Hexagonal Sc2NS from first principles

The starting structure is a calculated one, made by putting other elements into a structure from the Materials Project or the Crystallography Open Database and relaxing it with the learned potential PET-OMat.

How was it computed?
We optimised the atoms and lattice with plane-wave r2SCAN in our DFT code, keeping the symmetry. For comparison we relaxed it with PBEsol (our DFT code).

Computing times, on virtual CPUs of a shared AMD EPYC server
Method | k-points | One run
r2SCAN (our DFT code) | 14×14×4 | 53 s on 1 CPU
PBEsol (our DFT code) | 14×14×4 | 31 s on 1 CPU
LAK (VASP) | 14×14×4 | not given
r2SCAN-L (VASP) | 14×14×4 | not given
HSE06 (our DFT code) | 11×11×3 | 46 s on 4 CPUs
One run is the wall time to compute the 8-atom cell from scratch, at fixed geometry with those k-points, plus any analysis of its bands, orbitals and charges, which differs between methods.

The formation energy's elemental references include the S8 molecule. The resistivity is only the part that phonons cause in a perfect, ordered crystal, by the Boltzmann equation with harmonic phonons and no thermal expansion. In tests, half of 74 compounds measured 1.1 to 2 times r2SCAN's value, or 1.2 to 2.1 times PBEsol's, in part from their defects. A quarter measured more, carbides often several times as much, and a few about a third less than was computed. The mean over directions is the inverse of the mean conductivity, and is near a polycrystal's value.

What does the calculation predict?
Method | Formation energy (eV/atom) | Volume per atom (Å³) | Resistivity from phonons at 300 K (mean over directions), in μΩ cm | Bulk modulus (GPa)
r2SCAN | −2.146 | 14.35 | 27.1 | n/a
PBEsol | −2.041 | 13.95 | 21.3 | 152

It has no band gap in r2SCAN, and the states at the Fermi level are mainly Sc d. It has none in HSE06 either.

What is known of its stability?
At 0 K, r2SCAN finds no imaginary vibration in a supercell of 256 atoms.

Where are the atoms?
The crystal is hexagonal (P63/mmc). Its primitive cell in extended XYZ format, in Å:
8
Lattice="3.361 0 0 -1.6805 2.9107 0 0 0 11.7355" pbc="T T T"
N 0 0 0
N 0 0 5.868
S 0 1.94 2.934
S 1.68 0.97 8.802
Sc 0 1.94 7.054
Sc 1.68 0.97 4.681
Sc 1.68 0.97 1.187
Sc 0 1.94 10.549